Computed properties of V5MnNi4 (P4/mmm)

This crystal was derived from V5CrFe4 (P4/mmm) by replacing Cr by Mn, then replacing Fe by Ni.

Structure relaxed by r2SCAN in our DFT code. Relaxed separately: PBEsol (our DFT code) and the machine-learned potential MACE-MPA-0.

Computing times, on virtual CPUs of a shared AMD EPYC server
Method | k-points | One run
r2SCAN (our DFT code) | 12×12×3 | 2.5 min on 1 CPU
r2SCAN (VASP) | 12×12×3 | not given
PBEsol (our DFT code) | 12×12×3 | 81 s on 1 CPU
r2SCAN (our DFT code, second run) | 12×12×3 | 2.2 min on 1 CPU
MACE-MPA-0 | n/a | under 1 s on 1 CPU
PBEsol+DMFT (w2dynamics) | 14×14×2 | not given
One run is the wall time to compute the 10-atom cell from scratch, at fixed geometry with those k-points, plus any analysis of its bands, orbitals and charges, which differs between methods. DMFT's k-points and times are for primitive cells, which can have fewer atoms, and one run covers its bands and all the iterations of its loop.

The cell's proportions changed by 49% as it relaxed. r2SCAN tends to overstate a metal's moments. The formation energy's elemental references include antiferromagnetic fcc Mn. The density of states is a broadened average over interpolated bands, and can be 20% or more from the value at the Fermi level itself. Bulk V5MnNi4 was computed with parallel spins. At its relaxed geometry under PBEsol, the lower of two antiparallel starts ends within 15 meV per magnetic atom, so the true order is left open. That test may not hold for r2SCAN, which finds much larger moments.

Property | Method and value
Formation energy (eV/atom) | PBEsol gives −0.152, MACE-MPA-0 gives −0.140
Spin moment per atom (μB) | PBEsol gives 0.10
Volume per atom (Å³) | PBEsol gives 11.53, MACE-MPA-0 gives 12.11
Bulk modulus (GPa) | MACE-MPA-0 gives 163
Density of states at E_F (states/eV per atom) | PBEsol gives 1.01
Highest phonon at Γ (cm⁻¹) | PBEsol gives 330, MACE-MPA-0 gives 265

The hybrid HSE06 in our DFT code has no result, as its electronic state failed the program's own checks. The hybrid HISS in our DFT code has no result, as its electronic state failed the program's own checks. Dynamical mean-field theory (PBEsol+DMFT in w2dynamics; U = 6 eV and J = 0.76 eV on Mn d; U = 8.5 eV and J = 0.93 eV on Ni d; U = 4.9 eV and J = 0.64 eV on V d) describes the paramagnet at 600 K. Such results depend on U and J. The paramagnet is a metal whose quasiparticles are damped, so its mass enhancement is rough. It has a mass enhancement of 2.1 and unscreened d moments of up to 1.8 μB.

At 0 K, PBEsol finds almost no stiffness against one strain.

Tetragonal, P4/mmm (No. 123), with a = 2.516 Å, c = 18.854 Å
V 1a (0, 0, 0), 2g (0, 0, 0.1956), 2g (0, 0, 0.3913)
Mn 1d (1/2, 1/2, 1/2)
Ni 2h (1/2, 1/2, 0.0979), 2h (1/2, 1/2, 0.2931)